Relaxed structures: Nb4N3

Biaxial strain was applied to Nb4N3 in the (001) plane. Positive strain is tensile. The atoms and the rest of the lattice relaxed, so that the only stress is the imposed one.

Nb4N3 (I4/mmm), -1.2% biaxial strain in the (001) plane, relaxed in PBEsol (GPAW):
{"group": "I4/mmm", "cell": {"a": 4.3, "c": 8.616}, "sites": [["N", "2a", 0, 0, 0], ["N", "4d", 0, 0.5, 0.25], ["Nb", "4c", 0, 0.5, 0], ["Nb", "4e", 0, 0, 0.2518]]}

Nb4N3 (I4/mmm), -2.4% biaxial strain in the (001) plane, relaxed in PBEsol (GPAW):
{"group": "I4/mmm", "cell": {"a": 4.248, "c": 8.662}, "sites": [["N", "2a", 0, 0, 0], ["N", "4d", 0, 0.5, 0.25], ["Nb", "4c", 0, 0.5, 0], ["Nb", "4e", 0, 0, 0.2512]]}

Nb4N3 (I4/mmm), -3.6% biaxial strain in the (001) plane, relaxed in PBEsol (GPAW):
{"group": "I4/mmm", "cell": {"a": 4.196, "c": 8.711}, "sites": [["N", "2a", 0, 0, 0], ["N", "4d", 0, 0.5, 0.25], ["Nb", "4c", 0, 0.5, 0], ["Nb", "4e", 0, 0, 0.2503]]}

Nb4N3 (I4/mmm), -3.6% biaxial strain in the (001) plane, other dimensions held, relaxed in PBEsol (GPAW):
{"group": "I4/mmm", "cell": {"a": 4.196, "c": 8.57}, "sites": [["N", "2a", 0, 0, 0], ["N", "4d", 0, 0.5, 0.25], ["Nb", "4c", 0, 0.5, 0], ["Nb", "4e", 0, 0, 0.2522]]}
